Relaxed structures: Rh5Ge

Hydrostatic pressure was applied to Rh5Ge. The atoms and the lattice relaxed at each pressure.

Rh5Ge (C2/m), relaxed in r2SCAN (VASP):
{"group": "C2/m", "cell": {"a": 4.667, "b": 8.121, "c": 4.64, "beta": 109.41}, "sites": [["Ge", "2d", 0, 0.5, 0.5], ["Rh", "2a", 0, 0, 0], ["Rh", "4g", 0, 0.3362, 0], ["Rh", "4h", 0, 0.1662, 0.5]]}

Rh5Ge (C2/m), at 3 GPa, relaxed in r2SCAN (VASP):
{"group": "C2/m", "cell": {"a": 4.649, "b": 8.09, "c": 4.622, "beta": 109.41}, "sites": [["Ge", "2d", 0, 0.5, 0.5], ["Rh", "2a", 0, 0, 0], ["Rh", "4g", 0, 0.3362, 0], ["Rh", "4h", 0, 0.1663, 0.5]]}

Rh5Ge (C2/m), at 3 GPa, relaxed in PBEsol (VASP):
{"group": "C2/m", "cell": {"a": 4.628, "b": 8.033, "c": 4.6, "beta": 109.58}, "sites": [["Ge", "2d", 0, 0.5, 0.5], ["Rh", "2a", 0, 0, 0], ["Rh", "4g", 0, 0.3354, 0], ["Rh", "4h", 0, 0.1668, 0.5]]}

Rh5Ge (C2/m), at 6 GPa, relaxed in r2SCAN (VASP):
{"group": "C2/m", "cell": {"a": 4.633, "b": 8.06, "c": 4.607, "beta": 109.42}, "sites": [["Ge", "2d", 0, 0.5, 0.5], ["Rh", "2a", 0, 0, 0], ["Rh", "4g", 0, 0.3362, 0], ["Rh", "4h", 0, 0.1663, 0.5]]}

Rh5Ge (C2/m), at 6 GPa, relaxed in PBEsol (VASP):
{"group": "C2/m", "cell": {"a": 4.612, "b": 8.005, "c": 4.585, "beta": 109.58}, "sites": [["Ge", "2d", 0, 0.5, 0.5], ["Rh", "2a", 0, 0, 0], ["Rh", "4g", 0, 0.3354, 0], ["Rh", "4h", 0, 0.1668, 0.5]]}

Rh5Ge (C2/m), at 9 GPa, relaxed in r2SCAN (VASP):
{"group": "C2/m", "cell": {"a": 4.617, "b": 8.032, "c": 4.591, "beta": 109.42}, "sites": [["Ge", "2d", 0, 0.5, 0.5], ["Rh", "2a", 0, 0, 0], ["Rh", "4g", 0, 0.3362, 0], ["Rh", "4h", 0, 0.1664, 0.5]]}

Rh5Ge (C2/m), at 9 GPa, relaxed in PBEsol (VASP):
{"group": "C2/m", "cell": {"a": 4.597, "b": 7.978, "c": 4.57, "beta": 109.58}, "sites": [["Ge", "2d", 0, 0.5, 0.5], ["Rh", "2a", 0, 0, 0], ["Rh", "4g", 0, 0.3355, 0], ["Rh", "4h", 0, 0.1668, 0.5]]}
